Crystal record: BaYLiTe3 (P21/m)

BaYLiTe3 was modelled from BaYCuSe3 (P21/m) by replacing Cu by Li, then replacing Se by Te.

We optimised the atoms and lattice with plane-wave HSE06 in VASP, keeping the symmetry. We then ran evGW0@r2SCAN (VASP) on the result. For comparison we relaxed it with r2SCAN (VASP).

Computing times, on virtual CPUs of a shared Intel Xeon server
Method | k-points | One run
HSE06 (VASP) | 2×4×2 | not given
r2SCAN (VASP) | 3×6×3 | not given
LAK (VASP) | 3×6×3 | not given
TASK (GPAW) | 3×6×3 | 16 min on 6 CPUs
B1WC (VASP) | 2×3×2 | not given
evGW0@r2SCAN (VASP) | 2×3×2 | not given
One run is the wall time to compute the 12-atom cell from scratch, at fixed geometry with those k-points, plus any analysis of its bands, orbitals and charges, which differs between methods. Semilocal runs correct the energies, forces and stresses of HSE06 (VASP) for a coarse k-mesh, and a single run's time leaves them out.

The evGW0@r2SCAN gap is rough, as its basis and k-mesh aren't fully converged. Spin-orbit coupling is left out of the properties listed below, though the crystal holds Te. The HSE06 k-mesh is coarse, which can put its gap about 0.05 eV off.

Property | HSE06 | evGW0@r2SCAN | r2SCAN
Band gap (eV) | 1.57 | 1.97 | 1.27
Formation energy (eV/atom) | −1.702 | n/a | −1.742
Volume per atom (Å³) | 33.73 | n/a | 34.13
Harmonic-mean electron mass (m_e) | 0.388 | n/a | 0.419

In HSE06 the gap is nearly direct; the valence edge is mainly Te p; the conduction edge is mainly Y d. PBEsol in the program Quantum ESPRESSO disagrees on the band gap, giving 0.71 eV.

At 0 K, the machine-learned potential MACE-MPA-0 finds no imaginary vibration in a supercell of 24 atoms.

{"space_group": "P21/m (No. 11)", "abc_angstrom": [9.357, 4.515, 9.922], "angles": [90, 105.06, 90], "sites": [["Li", "2e", 0.0852, 0.75, 0.5907], ["Te", "2e", 0.8894, 0.25, 0.1282], ["Te", "2e", 0.4476, 0.25, 0.1645], ["Te", "2e", 0.2198, 0.25, 0.5238], ["Y", "2e", 0.3275, 0.25, 0.8423], ["Ba", "2e", 0.1939, 0.75, 0.2455]]}

Y has 6 Te at 3.06 to 3.10 Å.